Relaxed structures: Bi2Se3

The amount of C in Bi2Se3 was varied, by putting it in place of one Se atom (3-fold site) in cells of 35, 20 and 10 atoms. In each cell the atoms and the lattice relaxed.

Bi2Se3 (R-3m), relaxed in r2SCAN+D4 (VASP):
{"group": "R-3m", "cell": {"a": 4.146, "c": 29.456}, "sites": [["Bi", "6c", 0, 0, 0.3989], ["Se", "3a", 0, 0, 0], ["Se", "6c", 0, 0, 0.215]]}

C substituting for Se (3-fold site) in Bi2Se3 (R-3m), 4.76% C, spin-polarized, relaxed in r2SCAN+D3(BJ) (our DFT code):
{"group": "R3", "cell": {"a": 10.895, "c": 29.099}, "sites": [["Bi", "3a", 0, 0, 0.0281], ["Bi", "3a", 0, 0, 0.8289], ["Bi", "9b", 0.0457, 0.8093, 0.6966], ["Bi", "9b", 0.0524, 0.8127, 0.4958], ["Bi", "9b", 0.1427, 0.4285, 0.0291], ["Bi", "9b", 0.1571, 0.4465, 0.8321], ["C", "3a", 0, 0, 0.1914], ["Se", "3a", 0, 0, 0.4293], ["Se", "3a", 0, 0, 0.6419], ["Se", "9b", 0.047, 0.8117, 0.3085], ["Se", "9b", 0.0471, 0.8071, 0.8831], ["Se", "9b", 0.048, 0.8077, 0.0955], ["Se", "9b", 0.1419, 0.4293, 0.6419], ["Se", "9b", 0.1453, 0.4313, 0.4279], ["Se", "9b", 0.1465, 0.4259, 0.2164]]}

C substituting for Se (3-fold site) in Bi2Se3 (R-3m), 4.76% C, spin-polarized, relaxed in rVV10 (our DFT code) (doubtful):
{"group": "R3", "cell": {"a": 11.118, "c": 28.933}, "sites": [["Bi", "3a", 0, 0, 0.6872], ["Bi", "3a", 0, 0, 0.8843], ["Bi", "9b", 0.0434, 0.2178, 0.5463], ["Bi", "9b", 0.0478, 0.2388, 0.3534], ["Bi", "9b", 0.1417, 0.7112, 0.6859], ["Bi", "9b", 0.1461, 0.7196, 0.8842], ["C", "3a", 0, 0, 0.5186], ["Se", "3a", 0, 0, 0.0757], ["Se", "3a", 0, 0, 0.2853], ["Se", "9b", 0.0458, 0.2357, 0.953], ["Se", "9b", 0.0474, 0.2375, 0.7418], ["Se", "9b", 0.0541, 0.2404, 0.1618], ["Se", "9b", 0.1399, 0.7149, 0.2859], ["Se", "9b", 0.1403, 0.7132, 0.4951], ["Se", "9b", 0.1452, 0.7133, 0.0757]]}

C substituting for Se (3-fold site) in Bi2Se3 (R-3m), 8.33% C, spin-polarized, relaxed in r2SCAN+D3(BJ) (our DFT code):
{"group": "R3m", "cell": {"a": 8.186, "c": 28.958}, "sites": [["Bi", "3a", 0, 0, 0.4014], ["Bi", "3a", 0, 0, 0.5974], ["Bi", "9b", 0.1682, 0.3365, 0.7319], ["Bi", "9b", 0.1766, 0.3532, 0.9292], ["C", "3a", 0, 0, 0.2373], ["Se", "3a", 0, 0, 0.0016], ["Se", "3a", 0, 0, 0.7868], ["Se", "9b", 0.0026, 0.5013, 0.9995], ["Se", "9b", 0.004, 0.502, 0.7882], ["Se", "9b", 0.0052, 0.5026, 0.2096]]}

C substituting for Se (3-fold site) in Bi2Se3 (R-3m), 8.33% C, spin-polarized, relaxed in rVV10 (our DFT code):
{"group": "R3m", "cell": {"a": 8.367, "c": 28.737}, "sites": [["Bi", "3a", 0, 0, 0.4025], ["Bi", "3a", 0, 0, 0.5963], ["Bi", "9b", 0.0042, 0.5021, 0.6003], ["Bi", "9b", 0.0228, 0.5114, 0.4064], ["C", "3a", 0, 0, 0.7663], ["Se", "3a", 0, 0, 0.2112], ["Se", "3a", 0, 0, 0.9996], ["Se", "9b", 0.1676, 0.3352, 0.3332], ["Se", "9b", 0.1688, 0.3377, 0.5419], ["Se", "9b", 0.1698, 0.3396, 0.1263]]}

C substituting for Se (3-fold site) in Bi2Se3 (R-3m), 16.7% C, relaxed in r2SCAN+D3(BJ) (our DFT code):
10
Lattice="2.0032 -3.4697 0 -2.0032 -3.4697 0 -2.0032 1.1566 -18.7934" pbc="T T T"
Bi -2.003 -3.47 -17.182
Se -2.003 -1.157 -15.524
Se 0 -2.313 -12.789
Bi -2.003 -3.47 -11.172
Se 0 -4.626 -9.147
Bi 0 -2.313 -7.181
Se -2.003 -3.47 -5.531
C 0 -4.626 -3.255
Bi 0 -2.313 -2.496
Se -2.003 -3.47 -0.293

C substituting for Se (3-fold site) in Bi2Se3 (R-3m), 16.7% C, relaxed in rVV10 (our DFT code):
10
Lattice="2.0507 -3.5519 0 -2.0507 -3.5519 0 -2.0507 1.184 -18.76" pbc="T T T"
Bi -2.051 -3.552 -17.087
Se -2.051 -1.184 -15.39
Se 0 -2.368 -12.874
Bi -2.051 -3.552 -11.226
Se 0 -4.736 -9.162
Bi 0 -2.368 -7.179
Se -2.051 -3.552 -5.494
C 0 -4.736 -3.263
Bi 0 -2.368 -2.503
Se -2.051 -3.552 -0.243

C substituting for Se (3-fold site) in Bi2Se3 (R-3m), 16.7% C, relaxed in r2SCAN+D4 (VASP):
10
Lattice="2.0074 -3.4768 0 -2.0074 -3.4768 0 -2.0074 1.1589 -18.8561" pbc="T T T"
Bi -2.007 -3.477 -17.251
Se -2.007 -1.159 -15.594
Se 0 -2.318 -12.811
Bi -2.007 -3.477 -11.192
Se 0 -4.636 -9.174
Bi 0 -2.318 -7.209
Se -2.007 -3.477 -5.559
C 0 -4.636 -3.268
Bi 0 -2.318 -2.498
Se -2.007 -3.477 -0.297

C substituting for Se (3-fold site) in Bi2Se3 (R-3m), 16.7% C, relaxed in HSE06+D3(BJ) (our DFT code):
10
Lattice="1.9703 -3.4127 0 -1.9703 -3.4127 0 -1.9703 1.1376 -18.2047" pbc="T T T"
Bi -1.97 -3.413 -16.608
Se -1.97 -1.138 -14.945
Se 0 -2.275 -12.494
Bi -1.97 -3.413 -10.867
Se 0 -4.55 -8.876
Bi 0 -2.275 -6.918
Se -1.97 -3.413 -5.262
C 0 -4.55 -3.209
Bi 0 -2.275 -2.451
Se -1.97 -3.413 -0.292
